Relaxed structures: Hf3VS8

One point defect at a time was put into Hf3VS8: S vacancy (site 2 of 4); S vacancy (site 3 of 4); Hf vacancy (site 3 of 3). The perfect cell has 24 atoms. Its lattice was held, and the atoms relaxed.

Hf3VS8 (P2/m), spin-polarized, relaxed in r2SCAN+D3(BJ):
{"group": "P2/m", "cell": {"a": 6.153, "b": 3.556, "c": 11.62, "beta": 90.0}, "sites": [["Hf", "1a", 0, 0, 0], ["Hf", "1e", 0.5, 0.5, 0], ["Hf", "1h", 0.5, 0.5, 0.5], ["S", "2m", 0.321, 0, 0.3781], ["S", "2m", 0.3334, 0, 0.8734], ["S", "2n", 0.151, 0.5, 0.6166], ["S", "2n", 0.1666, 0.5, 0.1262], ["V", "1c", 0, 0, 0.5]]}

Hf3VS8 (P2/m), spin-polarized, relaxed in rVV10:
{"group": "P2/m", "cell": {"a": 6.225, "b": 3.588, "c": 11.598, "beta": 90.03}, "sites": [["Hf", "1a", 0, 0, 0], ["Hf", "1e", 0.5, 0.5, 0], ["Hf", "1h", 0.5, 0.5, 0.5], ["S", "2m", 0.3205, 0, 0.6236], ["S", "2m", 0.3333, 0, 0.1287], ["S", "2n", 0.1507, 0.5, 0.3813], ["S", "2n", 0.1667, 0.5, 0.8719], ["V", "1c", 0, 0, 0.5]]}

A neutral S vacancy (site 2 of 4) in Hf3VS8 (P2/m), 24-atom cell, spin-polarized, relaxed in r2SCAN+D3(BJ):
23
Lattice="0 -7.1123 0 6.1533 -3.5561 0.0002 -0.0002 3.5561 11.6201" pbc="T T T"
Hf 0.009 -3.556 0.035
S 5.124 -8.913 1.469
S 5.124 -5.312 1.469
S 2.086 -3.556 1.474
S 4.14 -7.112 4.376
S 0.932 -5.348 4.448
S 4.161 -3.556 4.398
S 0.932 -1.764 4.448
Hf 3.069 -5.332 5.815
V 0.007 -3.556 5.756
Hf 3.069 -1.78 5.815
V 6.131 -3.556 5.853
S 5.21 -5.342 7.17
S 1.973 -3.556 7.227
S 5.21 -1.77 7.17
S 1.986 0 7.246
S 4.111 0 10.106
S 4.101 -3.556 10.179
S 1.039 -1.786 10.185
S 1.039 1.786 10.185
Hf 3.106 -1.742 11.581
Hf 6.121 0 11.582
Hf 3.106 1.742 11.581

A neutral S vacancy (site 2 of 4) in Hf3VS8 (P2/m), 24-atom cell, spin-polarized, relaxed in rVV10:
23
Lattice="0 -7.1754 0 6.2251 -3.5877 -0.0014 -0.0034 3.5877 11.598" pbc="T T T"
Hf 0.009 -3.588 0.041
S 5.182 -8.989 1.49
S 5.182 -5.361 1.49
S 2.108 -3.588 1.497
S 4.189 -7.175 4.343
S 0.938 -5.394 4.416
S 4.227 -3.588 4.383
S 0.938 -1.782 4.416
V 0.05 -3.588 5.677
Hf 3.103 -5.379 5.801
Hf 3.103 -1.796 5.801
V 6.162 -3.588 5.915
S 5.273 -5.387 7.18
S 1.976 -3.588 7.22
S 5.273 -1.788 7.18
S 2.007 0 7.258
S 4.148 -3.588 10.131
S 1.048 -1.804 10.143
S 4.156 0 10.065
S 1.048 1.804 10.143
Hf 3.138 -1.76 11.558
Hf 6.188 0 11.56
Hf 3.138 1.76 11.558

A neutral S vacancy (site 3 of 4) in Hf3VS8 (P2/m), 24-atom cell, spin-polarized, relaxed in r2SCAN+D3(BJ):
23
Lattice="0 -7.1123 0 6.1533 -3.5561 0.0002 -0.0002 3.5561 11.6201" pbc="T T T"
Hf 6.14 -10.632 0.028
Hf 3.124 -8.89 0.028
Hf 6.14 -7.148 0.028
S 2.054 -7.122 1.434
S 5.147 -5.334 1.429
S 2.054 -3.547 1.434
S 5.135 -8.89 1.5
S 4.151 -7.118 4.392
S 0.927 -5.334 4.448
S 4.151 -3.55 4.392
S 0.938 -1.778 4.459
V 6.148 -7.096 5.81
Hf 3.059 -5.334 5.802
V 6.148 -3.573 5.81
Hf 3.083 -1.778 5.845
S 5.206 -5.334 7.169
S 1.979 -3.565 7.247
S 5.221 -1.778 7.182
S 1.979 0.009 7.247
S 4.121 -3.577 10.139
S 1.007 -1.778 10.144
S 4.121 0.021 10.139
Hf 3.084 -1.778 11.582

A neutral S vacancy (site 3 of 4) in Hf3VS8 (P2/m), 24-atom cell, spin-polarized, relaxed in rVV10:
23
Lattice="0 -7.1754 0 6.2251 -3.5877 -0.0014 -0.0034 3.5877 11.598" pbc="T T T"
Hf 6.213 -10.729 0.026
Hf 3.163 -8.969 0.031
Hf 6.213 -7.209 0.026
S 5.206 -5.382 1.449
S 5.197 -8.969 1.517
S 2.075 -7.186 1.454
S 2.075 -3.577 1.454
S 4.205 -7.183 4.363
S 0.938 -5.382 4.414
S 4.205 -3.58 4.363
S 0.946 -1.794 4.429
V 6.212 -7.166 5.787
Hf 3.099 -5.382 5.799
V 6.212 -3.597 5.787
Hf 3.11 -1.794 5.838
S 5.273 -5.382 7.171
S 5.285 -1.794 7.19
S 1.992 -3.599 7.252
S 1.992 0.012 7.252
S 4.166 -3.609 10.094
S 1.018 -1.794 10.101
S 4.166 0.021 10.094
Hf 3.117 -1.794 11.552

A neutral Hf vacancy (site 3 of 3) in Hf3VS8 (P2/m), 24-atom cell, spin-polarized, relaxed in r2SCAN+D3(BJ):
{"group": "C2/m", "cell": {"a": 12.307, "b": 7.112, "c": 13.149, "beta": 117.9}, "sites": [["Hf", "2d", 0, 0.5, 0.5], ["Hf", "4g", 0, 0.2497, 0], ["Hf", "4i", 0.2499, 0.5, 0.9996], ["S", "4i", 0.0194, 0.5, 0.8728], ["S", "4i", 0.0204, 0, 0.8739], ["S", "4i", 0.2299, 0, 0.6074], ["S", "4i", 0.2325, 0.5, 0.6201], ["S", "8j", 0.0408, 0.2487, 0.3875], ["S", "8j", 0.23, 0.2505, 0.1267], ["V", "4f", 0.25, 0.25, 0.5]]}

A neutral Hf vacancy (site 3 of 3) in Hf3VS8 (P2/m), 24-atom cell, spin-polarized, relaxed in rVV10:
{"group": "C2/m", "cell": {"a": 12.45, "b": 7.175, "c": 13.16, "beta": 118.2}, "sites": [["Hf", "2d", 0, 0.5, 0.5], ["Hf", "4g", 0, 0.2501, 0], ["Hf", "4i", 0.2498, 0.5, 0.9998], ["S", "4i", 0.111, 0.5, 0.3775], ["S", "4i", 0.1232, 0, 0.3902], ["S", "4i", 0.1477, 0.5, 0.1283], ["S", "4i", 0.1477, 0, 0.1291], ["S", "8j", 0.1023, 0.2496, 0.8712], ["S", "8j", 0.1534, 0.2477, 0.6136], ["V", "4f", 0.25, 0.25, 0.5]]}
